Relaxed structures: Sr4Ga6O12S

In Sr4Ga6O12S, every Sr atom was replaced by Ca, Cd or Ba. Each began in the structure of Sr4Ga6O12S, and the atoms and the lattice relaxed within its symmetry.

Sr4Ga6O12S (I-43m), relaxed in AM05 (SIESTA):
{"group": "I-43m", "cell": {"a": 9.532}, "sites": [["Ga", "12d", 0, 0.25, 0.5], ["O", "24g", 0.0695, 0.3453, 0.3453], ["S", "2a", 0, 0, 0], ["Sr", "8c", 0.1774, 0.1774, 0.8226]]}

Ca4Ga6O12S (I-43m), relaxed in PBEsol (VASP):
{"group": "I-43m", "cell": {"a": 9.22}, "sites": [["Ca", "8c", 0.1713, 0.1713, 0.8287], ["Ga", "12d", 0, 0.25, 0.5], ["O", "24g", 0.0894, 0.356, 0.356], ["S", "2a", 0, 0, 0]]}

Cd4Ga6O12S (I-43m), relaxed in PBEsol (VASP):
{"group": "I-43m", "cell": {"a": 9.041}, "sites": [["Cd", "8c", 0.1605, 0.1605, 0.8395], ["Ga", "12d", 0, 0.25, 0.5], ["O", "24g", 0.0991, 0.3613, 0.3613], ["S", "2a", 0, 0, 0]]}

Ba4Ga6O12S (I-43m), relaxed in PBEsol (VASP):
{"group": "I-43m", "cell": {"a": 9.691}, "sites": [["Ba", "8c", 0.1827, 0.1827, 0.8173], ["Ga", "12d", 0, 0.25, 0.5], ["O", "24g", 0.051, 0.3424, 0.3424], ["S", "2a", 0, 0, 0]]}

Ba4Ga6O12S (I-43m), relaxed in AM05 (SIESTA):
{"group": "I-43m", "cell": {"a": 9.754}, "sites": [["Ba", "8c", 0.1834, 0.1834, 0.8166], ["Ga", "12d", 0, 0.25, 0.5], ["O", "24g", 0.0473, 0.3386, 0.3386], ["S", "2a", 0, 0, 0]]}

Ba4Ga6O12S (I-43m), held on the lattice of Sr4Ga6O12S, relaxed in r2SCAN (VASP):
{"group": "I-43m", "cell": {"a": 9.514}, "sites": [["Ba", "8c", 0.1814, 0.1814, 0.8186], ["Ga", "12d", 0, 0.25, 0.5], ["O", "24g", 0.049, 0.3385, 0.3385], ["S", "2a", 0, 0, 0]]}

Ba4Ga6O12S (I-43m), held on the lattice of Sr4Ga6O12S, relaxed in PBEsol (VASP):
{"group": "I-43m", "cell": {"a": 9.475}, "sites": [["Ba", "8c", 0.1805, 0.1805, 0.8195], ["Ga", "12d", 0, 0.25, 0.5], ["O", "24g", 0.0513, 0.3379, 0.3379], ["S", "2a", 0, 0, 0]]}
